Relaxed structures: Na2CuF4

In Na2CuF4, every Na atom was replaced by Li or K. Each began in the structure of Na2CuF4, and the atoms and the lattice relaxed within its symmetry.

Na2CuF4 (P21/c), spin-polarized, relaxed in PBE+D3(BJ) (SIESTA):
{"group": "P2_1/c", "cell": {"a": 3.314, "b": 9.229, "c": 5.669, "beta": 92.29}, "sites": [["Cu", "2a", 0, 0, 0], ["F", "4e", 0.0116, 0.6944, 0.6263], ["F", "4e", 0.4314, 0.0505, 0.236], ["Na", "4e", 0.4835, 0.1824, 0.5846]]}

Li2CuF4 (P21/c), spin-polarized, relaxed in r2SCAN (VASP):
{"group": "P2_1/c", "cell": {"a": 2.933, "b": 9.289, "c": 5.376, "beta": 114.14}, "sites": [["Cu", "2a", 0, 0, 0], ["F", "4e", 0.0254, 0.6771, 0.6859], ["F", "4e", 0.4173, 0.5603, 0.2009], ["Li", "4e", 0.2507, 0.1506, 0.536]]}

Li2CuF4 (P21/c), spin-polarized, relaxed in PBE (VASP):
{"group": "P2_1/c", "cell": {"a": 3.021, "b": 9.421, "c": 5.605, "beta": 115.84}, "sites": [["Cu", "2a", 0, 0, 0], ["F", "4e", 0.0202, 0.6751, 0.6847], ["F", "4e", 0.4323, 0.5622, 0.1971], ["Li", "4e", 0.2461, 0.1503, 0.5362]]}

Li2CuF4 (P21/c), spin-polarized, relaxed in PBE+D3(BJ) (SIESTA):
{"group": "P2_1/c", "cell": {"a": 2.987, "b": 9.318, "c": 5.465, "beta": 114.12}, "sites": [["Cu", "2a", 0, 0, 0], ["F", "4e", 0.0214, 0.6783, 0.6883], ["F", "4e", 0.4207, 0.5608, 0.2004], ["Li", "4e", 0.2656, 0.1515, 0.5391]]}

K2CuF4 (P21/c), spin-polarized, relaxed in r2SCAN (VASP) (doubtful):
{"group": "P2_1/c", "cell": {"a": 3.585, "b": 9.963, "c": 6.265, "beta": 91.21}, "sites": [["Cu", "2a", 0, 0, 0], ["F", "4e", 0.0108, 0.6754, 0.6166], ["F", "4e", 0.3683, 0.0539, 0.21], ["K", "4e", 0.4855, 0.1795, 0.5802]]}

K2CuF4 (P21/c), spin-polarized, relaxed in PBE (VASP):
{"group": "P2_1/c", "cell": {"a": 3.773, "b": 10.137, "c": 6.408, "beta": 93.3}, "sites": [["Cu", "2a", 0, 0, 0], ["F", "4e", 0.0232, 0.6761, 0.6095], ["F", "4e", 0.3422, 0.054, 0.2195], ["K", "4e", 0.468, 0.181, 0.5902]]}

K2CuF4 (P21/c), spin-polarized, relaxed in PBE+D3(BJ) (SIESTA):
{"group": "P2_1/c", "cell": {"a": 3.626, "b": 9.992, "c": 6.31, "beta": 91.24}, "sites": [["Cu", "2a", 0, 0, 0], ["F", "4e", 0.0111, 0.6778, 0.6174], ["F", "4e", 0.373, 0.054, 0.2124], ["K", "4e", 0.4853, 0.1794, 0.5817]]}
